Relaxed structures: Fe2TeSO8F2

In Fe2TeSO8F2, one Fe atom in 4 was replaced by Mg or Ni. All runs used one cell of 28 atoms, in which the atoms and the lattice relaxed.

Fe2TeSO8F2 (C2), spin-polarized, relaxed in PBEsol:
{"group": "C2", "cell": {"a": 7.609, "b": 7.267, "c": 7.489, "beta": 119.79}, "sites": [["F", "2a", 0, 0.9163, 0], ["F", "2b", 0, 0.0568, 0.5], ["Fe", "4c", 0.0168, 0.9947, 0.2585], ["O", "4c", 0.0002, 0.7288, 0.6649], ["O", "4c", 0.0445, 0.2546, 0.2212], ["O", "4c", 0.1794, 0.49, 0.5896], ["O", "4c", 0.2246, 0.5408, 0.0885], ["S", "2b", 0, 0.613, 0.5], ["Te", "2a", 0, 0.3961, 0]]}

Mg substituting for Fe in Fe2TeSO8F2 (C2), 1 in 4, spin-polarized, relaxed in PBEsol:
28
Lattice="-0.1674 -7.2853 -0.0288 0.0921 3.6667 6.5207 -7.5903 -0.1703 0.0355" pbc="T T T"
O -5.238 -3.684 0.135
O -1.403 -0.06 0.144
O -3.601 -5.885 0.868
O -7.181 -2.352 0.998
F -1.225 -4.879 1.599
Te -4.835 -4.774 1.618
Te -0.895 -1.024 1.622
F -4.857 -1.382 1.745
O -6.267 -5.742 2.078
O -2.313 -2.059 2.127
O -4.172 -3.778 3.004
O -0.312 -0.086 3.043
Mg -0.282 -5.338 3.287
Fe -3.869 -1.873 3.298
O -7.272 -3.554 3.9
O -3.634 0.115 3.881
O -1.929 1.805 4.317
O -5.472 -2.028 4.558
F -2.684 -2.256 4.767
S -2.941 0.944 4.907
F -6.588 1.271 4.875
S -6.645 -2.812 4.995
O -3.952 1.917 5.516
O -7.579 -1.861 5.64
O -2.365 0.112 5.998
O -6.169 -3.76 6.112
Fe -1.825 -1.789 6.446
Fe -5.602 1.706 6.429

Ni substituting for Fe in Fe2TeSO8F2 (C2), 1 in 4, spin-polarized, relaxed in PBEsol:
28
Lattice="0.1075 -7.261 0.0205 -0.0247 3.6127 6.4783 -7.5228 0.11 0.0117" pbc="T T T"
O -1.558 -0.024 0.225
O -5.257 -3.602 0.252
O -3.358 -5.652 1.078
O -7.027 -1.85 1.147
F -0.837 -4.909 1.557
F -4.549 -1.159 1.582
Te -4.722 -4.612 1.688
Te -0.908 -0.929 1.674
O -6.023 -5.766 2.322
O -2.156 -2.095 2.322
O -4.128 -3.611 3.1
O -0.505 0.05 3.203
Fe -3.792 -1.718 3.309
Ni -0.099 1.815 3.341
O -7.032 -3.499 3.662
O -3.329 0.207 3.767
O -5.571 -1.661 4.201
O -1.743 2.032 4.271
S -6.541 -2.625 4.787
S -2.722 1.042 4.845
F -2.891 -2.187 4.944
F -6.563 1.443 4.946
O -0.125 -1.903 5.291
O -3.766 1.905 5.443
O -5.903 -3.4 5.887
O -2.072 0.204 5.889
Fe -1.77 -1.76 6.45
Fe -5.531 1.916 6.426
